Relaxed structures: PtPdCo2Si4

A uniaxial stress strained PtPdCo2Si4 along [010]. Positive strain is tensile. Indices refer to the conventional cell of the ordered crystal (Pm). The atoms and the rest of the lattice relaxed, so that the only stress is the imposed one.

PtPdCo2Si4 (Pm), -1% uniaxial strain along [010], relaxed in PBE:
{"group": "Pm", "cell": {"a": 5.323, "b": 3.383, "c": 5.96, "beta": 90.82}, "sites": [["Co", "1a", 0.0058, 0, 0.8049], ["Co", "1b", 0.9955, 0.5, 0.1986], ["Pd", "1a", 0.5033, 0, 0.6985], ["Pt", "1b", 0.4979, 0.5, 0.2969], ["Si", "1a", 0.1576, 0, 0.4234], ["Si", "1a", 0.7112, 0, 0.0757], ["Si", "1b", 0.286, 0.5, 0.9227], ["Si", "1b", 0.8426, 0.5, 0.5792]]}

PtPdCo2Si4 (Pm), -2% uniaxial strain along [010], relaxed in PBE:
{"group": "Pm", "cell": {"a": 5.347, "b": 3.348, "c": 5.981, "beta": 90.86}, "sites": [["Co", "1a", 0.0054, 0, 0.8051], ["Co", "1b", 0.9958, 0.5, 0.198], ["Pd", "1a", 0.5029, 0, 0.6985], ["Pt", "1b", 0.4983, 0.5, 0.2976], ["Si", "1a", 0.1581, 0, 0.4245], ["Si", "1a", 0.7109, 0, 0.074], ["Si", "1b", 0.2865, 0.5, 0.9245], ["Si", "1b", 0.8421, 0.5, 0.5778]]}

PtPdCo2Si4 (Pm), -3% uniaxial strain along [010], relaxed in PBE:
{"group": "Pm", "cell": {"a": 5.374, "b": 3.314, "c": 6.002, "beta": 90.91}, "sites": [["Co", "1a", 0.0049, 0, 0.8052], ["Co", "1b", 0.9961, 0.5, 0.1974], ["Pd", "1a", 0.5024, 0, 0.6986], ["Pt", "1b", 0.4986, 0.5, 0.2982], ["Si", "1a", 0.1588, 0, 0.4256], ["Si", "1a", 0.7108, 0, 0.0723], ["Si", "1b", 0.2869, 0.5, 0.9264], ["Si", "1b", 0.8416, 0.5, 0.5764]]}

PtPdCo2Si4 (Pm), -3% uniaxial strain along [010], other dimensions held, relaxed in PBE:
{"group": "Pm", "cell": {"a": 5.303, "b": 3.314, "c": 5.939, "beta": 90.78}, "sites": [["Co", "1a", 0.0064, 0, 0.8056], ["Co", "1b", 0.9947, 0.5, 0.197], ["Pd", "1a", 0.5039, 0, 0.6978], ["Pt", "1b", 0.4971, 0.5, 0.2989], ["Si", "1a", 0.1573, 0, 0.4245], ["Si", "1a", 0.71, 0, 0.0732], ["Si", "1b", 0.2879, 0.5, 0.925], ["Si", "1b", 0.8428, 0.5, 0.578]]}
